ScBi3Se6 (R3m)

This crystal was built from ScSb3Se6 (R3m; itself made from BiSb3Te6 by substitution) by replacing Sb by Bi.

How was it computed?
The geometry is from r2SCAN+D3(BJ) (our DFT code, 500 eV cutoff) under symmetry constraints. Values from rVV10 (our DFT code) follow a separate relaxation.

Computing times, on virtual CPUs of a shared AMD EPYC server
Method | k-points | One run
r2SCAN+D3(BJ) (our DFT code) | 7×7×7 | 3 min on 1 CPU
rVV10 (our DFT code) | 7×7×7 | 2.1 min on 1 CPU
r2SCAN+rVV10 (VASP) | 7×7×7 | not given
mBEEF (VASP) | 7×7×7 | not given
r2SCAN0 (VASP) | 4×4×4 | not given
HSE06+D3(BJ) (VASP) | 4×4×4 | not given
G0W0@PBEsol (VASP) | 3×3×3 | not given
evGW0@r2SCAN (VASP) | 3×3×3 | not given
One run is the wall time to compute the 10-atom cell from scratch, at fixed geometry with those k-points, plus any analysis of its bands, orbitals and charges, which differs between methods.

Spin-orbit coupling is left out of the properties listed below, though the crystal holds Bi.

Where are the atoms?
{"space_group": "R3m (No. 160, hexagonal axes)", "abc_angstrom": [4.063, 4.063, 58.309], "angles": [90, 90, 120], "sites": [["Sc", "3a", 0, 0, 0.1996], ["Se", "3a", 0, 0, 0.6051], ["Se", "3a", 0, 0, 0.1092], ["Se", "3a", 0, 0, 0.8873], ["Se", "3a", 0, 0, 0.3937], ["Se", "3a", 0, 0, 0.9997], ["Se", "3a", 0, 0, 0.5043], ["Bi", "3a", 0, 0, 0.6996], ["Bi", "3a", 0, 0, 0.2989], ["Bi", "3a", 0, 0, 0.8027]]}

What does the calculation predict?
Method | Band gap (eV) | Formation energy (eV/atom) | Volume per atom (Å³)
r2SCAN+D3(BJ) | 1.00 | −0.799 | 27.79
rVV10 | 0.51 | −0.680 | 28.70

In r2SCAN+D3(BJ) the gap is direct; the valence edge is mainly Se p; the conduction edge is mainly Bi p and Se s. The self-consistent evGW0@r2SCAN in the program VASP gives a band gap of 1.13 eV. r2SCAN0 typically makes a semiconductor's gap 0.7 eV too wide. The hybrid r2SCAN0 in the program VASP disagrees on the band gap, giving 1.97 eV.

What is known of its stability?
At 0 K, r2SCAN+D3(BJ) finds no imaginary vibration at the zone centre.